Sc4Sb3Se (Pm-3m)

This crystal was built from Sc4As3Se (Pm-3m) by replacing As by Sb.

Method
r2SCAN: meta-GGA DFT, gave the structure
HSE06: hybrid DFT, relaxed for itself
PBEsol: plane-wave DFT, relaxed for itself

Computing times, on virtual CPUs of a shared Intel Xeon server
Method | k-points | One run
r2SCAN | 7×7×7 | 40 s on 1 CPU
PBEsol | 7×7×7 | 30 s on 1 CPU
r2SCAN+SOC | 7×7×7 | 57 s on 2 CPUs
HSE06 | 6×6×6 | 59 s on 6 CPUs
One run is the wall time to compute the 8-atom cell from scratch, at fixed geometry with those k-points, plus any analysis of its bands, orbitals and charges, which differs between methods.

The resistivity is only the part that phonons cause in a perfect, ordered crystal, by the Boltzmann equation with harmonic phonons and no thermal expansion. In tests, half of 74 compounds measured 1.1 to 2 times r2SCAN's value, or 1.2 to 2.1 times PBEsol's, in part from their defects. A quarter measured more, carbides often several times as much, and a few about a third less than was computed. HSE06 tends to make a metal's bands too wide and its moments too large, so a GGA is often nearer to measurement.

Structure
The crystal is cubic (Pm-3m). Its primitive cell in POSCAR format:
Sc4Sb3Se
1.0
5.7902 0 0
0 5.7902 0
0 0 5.7902
Sc Sb Se
4 3 1
Direct
0 0 0
0 0.5 0.5
0.5 0 0.5
0.5 0.5 0
0.5 0 0
0 0.5 0
0 0 0.5
0.5 0.5 0.5

Properties
Property | Method and value
Formation energy (eV/atom) | r2SCAN gives −1.308, HSE06 gives −1.291, PBEsol gives −1.156
Volume per atom (Å³) | r2SCAN gives 24.27, HSE06 gives 24.05, PBEsol gives 23.35
Resistivity from phonons at 300 K (mean over directions), in μΩ cm | r2SCAN gives 28.8, PBEsol gives 26.7
Bulk modulus (GPa) | PBEsol gives 76

It has no band gap in r2SCAN, and the states at the Fermi level are mainly Sc d. It has none in HSE06 either.

Stability
At 0 K, r2SCAN finds no imaginary vibration in a supercell of 64 atoms, though the machine-learned potential SevenNet-l3i5 finds it unstable, with imaginary vibration at the zone centre (down to 50i cm⁻¹).